Computed properties of Cr3NiP4 (P-1)

This crystal was modelled from Cr3NiP4 (Pm) by rearranging the Cr and Ni atoms into a pattern of space group P-1.

Structure relaxed by PBEsol in the program VASP. Also run on that structure: r2SCAN (VASP). Relaxed separately: the machine-learned potential PET-OMat-S.

Computing times, on virtual CPUs of a shared Intel Xeon server
Method | k-points | One run
PBEsol (VASP) | 6×6×6 | not given
r2SCAN (VASP) | 6×6×6 | not given
MS-B86bl (VASP) | 6×6×6 | not given
PET-OMat-S | n/a | under 1 s on 1 CPU
PBEsol+DMFT (w2dynamics) | 6×6×6 | 16 min on 16 CPUs
One run is the wall time to compute the 16-atom cell from scratch, at fixed geometry with those k-points, plus any analysis of its bands, orbitals and charges, which differs between methods. DMFT's k-points and times are for primitive cells, which can have fewer atoms, and one run covers its bands and all the iterations of its loop.

The formation energy's elemental references include orthorhombic P. Bulk Cr3NiP4 (P-1 order) was computed with parallel spins. At its relaxed geometry under PBEsol, one antiparallel start ends about 30 meV per magnetic atom lower, so the moment, gap and stability given are not the ground state's.

The crystal is triclinic (P-1). Its primitive cell in POSCAR format:
Cr3NiP4
1.0
-0.0157 -6.1122 0.0227
5.2452 -3.0426 0.0153
-0.0015 3.0345 5.8998
P Cr Ni
8 6 2
Direct
0.0099 0.6943 0.7239
0.5188 0.689 0.729
0.0908 0.182 0.3575
0.5891 0.181 0.3566
0.4558 0.8154 0.2331
0.9575 0.8164 0.234
0.0278 0.3084 0.8616
0.5367 0.3031 0.8667
0.9932 0.0043 0.9895
0.4918 0.0037 0.9867
0.797 0.5062 0.0993
0.5534 0.9931 0.6011
0.0548 0.9937 0.6039
0.7496 0.4912 0.4913
0.2957 0.503 0.0933
0.2509 0.4944 0.4973

Method | Formation energy (eV/atom) | Spin moment per atom (μB) | Volume per atom (Å³) | Bulk modulus (GPa)
PBEsol | −0.595 | 0.23 | 11.86 | n/a
PET-OMat-S | −0.512 | n/a | 12.37 | 149
r2SCAN | n/a | 0.47 | n/a | n/a

It has no band gap in PBEsol, and the states at the Fermi level are mainly Cr d. Dynamical mean-field theory (PBEsol+DMFT in w2dynamics; U = 4.5 eV and J = 0.7 eV on Cr d; U = 8.5 eV and J = 0.93 eV on Ni d; a static U of 2 eV on P p) describes the paramagnet at 600 K. Such results depend on U and J, and some true Mott insulators stay metals. The paramagnet is a metal whose quasiparticles are damped, so its mass enhancement is rough. It has a mass enhancement of 1.9 and unscreened d moments of up to 1.2 μB.

At 0 K, PET-OMat-S finds no imaginary vibration at the zone centre. In PBEsol another ordering, of space group Pm, lies 26 meV/atom lower.